ZrPtZn (P-62m)

This crystal was built from ZrCoGa (P-62m) by replacing Co by Fe, then replacing Fe by Pt, then replacing Ga by Zn.

The geometry is from r2SCAN (VASP, 450 eV cutoff) under symmetry constraints. Values from PBEsol (VASP) and the machine-learned potential PET-MAD-S 1.6 follow a separate relaxation.

Computing times, on virtual CPUs of a shared AMD EPYC server
Method | k-points | One run
r2SCAN (VASP) | 6×6×10 | not given
r2SCAN (GPAW) | 6×6×10 | 6.4 min on 8 CPUs
PBEsol (VASP) | 6×6×10 | not given
PET-MAD-S 1.6 | n/a | under 1 s on 1 CPU
One run is the wall time to compute the 9-atom cell from scratch, at fixed geometry with those k-points, plus any analysis of its bands, orbitals and charges, which differs between methods.

The density of states is a broadened average over interpolated bands, and can be 20% or more from the value at the Fermi level itself.

The crystal is hexagonal (P-62m). Its primitive cell in fractional coordinates:
a, b, c = 7.183, 7.183, 3.503 Å; α, β, γ = 90°, 90°, 120°
Pt 0 0 0
Pt 0.6667 0.3333 0.5
Pt 0.3333 0.6667 0.5
Zn 0 0.2671 0.5
Zn 0.2671 0 0.5
Zn 0.7329 0.7329 0.5
Zr 0 0.6036 0
Zr 0.6036 0 0
Zr 0.3964 0.3964 0

At 0 K, PET-MAD-S 1.6 finds no imaginary vibration in a supercell of 36 atoms.

Property | r2SCAN | PBEsol | PET-MAD-S 1.6
Formation energy (eV/atom) | −0.905 | −0.826 | −0.931
Volume per atom (Å³) | 17.39 | 16.99 | 17.31
Bulk modulus (GPa) | n/a | n/a | 151
Density of states within 0.4 eV of E_F (states/eV per atom) | 0.60 | 0.62 | n/a

It has no band gap in r2SCAN.